Relaxed structures from a DFT study of 2H-MoSe2 (P63/mmc) with Ta on 4.17% of the Mo sites (6.7×10²⁰ cm⁻³); bulk layered crystal, periodic array of neutral dopants, at the undoped r2SCAN+rVV10 lattice

They can include metastable forms, forms that only their symmetry keeps from distorting, and reference structures, such as a clean host or a free molecule. Many lattices were held, and may come from another functional.

A doped cell (23 Mo, 48 Se and 1 Ta atoms), relaxed in r2SCAN+rVV10 on the undoped crystal's lattice:
72
Lattice="9.916 -5.725 0 0 -11.45 0 0 0 -13.0926" pbc="T T T"
Se 3.317 -13.364 -11.48
Se 6.618 -13.36 -11.476
Se 1.684 -10.512 -11.492
Se 4.971 -10.5 -11.48
Se 8.266 -10.486 -11.48
Se 0.004 -7.6 -11.493
Se 3.305 -7.635 -11.476
Se 6.606 -7.639 -11.481
Se 1.657 -4.761 -11.48
Se 4.953 -4.775 -11.48
Se 8.239 -4.787 -11.493
Se 0.004 -1.904 -11.476
Mo 4.968 -12.407 -9.821
Mo 8.261 -12.383 -9.82
Ta 0.003 -9.541 -9.82
Mo 3.33 -9.546 -9.821
Mo 6.614 -9.541 -9.821
Mo 1.663 -6.658 -9.82
Mo 4.956 -6.682 -9.821
Mo 8.252 -6.695 -9.822
Mo 0.004 -3.81 -9.821
Mo 3.309 -3.816 -9.821
Mo 6.594 -3.82 -9.821
Mo 1.67 -0.97 -9.821
Se 3.317 -13.364 -8.162
Se 6.618 -13.36 -8.166
Se 4.971 -10.5 -8.162
Se 8.266 -10.485 -8.162
Se 3.305 -7.635 -8.166
Se 6.606 -7.639 -8.162
Se 1.657 -4.76 -8.161
Se 4.953 -4.775 -8.162
Se 0.003 -1.904 -8.166
Se 1.685 -10.512 -8.149
Se 0.004 -7.6 -8.148
Se 8.238 -4.788 -8.149
Se 4.958 -12.404 -4.935
Se 8.263 -12.404 -4.934
Se 0 -9.542 -4.935
Se 3.305 -9.541 -4.934
Se 6.611 -9.541 -4.934
Se 1.653 -6.679 -4.934
Se 4.958 -6.679 -4.934
Se 8.263 -6.679 -4.934
Se 0 -3.817 -4.934
Se 3.305 -3.816 -4.934
Se 6.611 -3.816 -4.934
Se 1.652 -0.954 -4.934
Mo 6.61 -13.358 -3.275
Mo 1.653 -10.496 -3.275
Mo 4.958 -10.496 -3.275
Mo 8.263 -10.496 -3.275
Mo 0 -7.633 -3.275
Mo 3.306 -7.633 -3.275
Mo 6.611 -7.633 -3.275
Mo 1.653 -4.771 -3.275
Mo 4.958 -4.771 -3.275
Mo 8.263 -4.771 -3.275
Mo 0 -1.909 -3.275
Mo 3.305 -1.908 -3.275
Se 4.958 -12.404 -1.615
Se 8.263 -12.404 -1.615
Se 0 -9.541 -1.615
Se 3.305 -9.541 -1.615
Se 6.611 -9.542 -1.615
Se 1.653 -6.679 -1.615
Se 4.958 -6.679 -1.615
Se 8.263 -6.679 -1.615
Se 0 -3.817 -1.615
Se 3.305 -3.816 -1.615
Se 6.611 -3.816 -1.615
Se 1.653 -0.954 -1.615
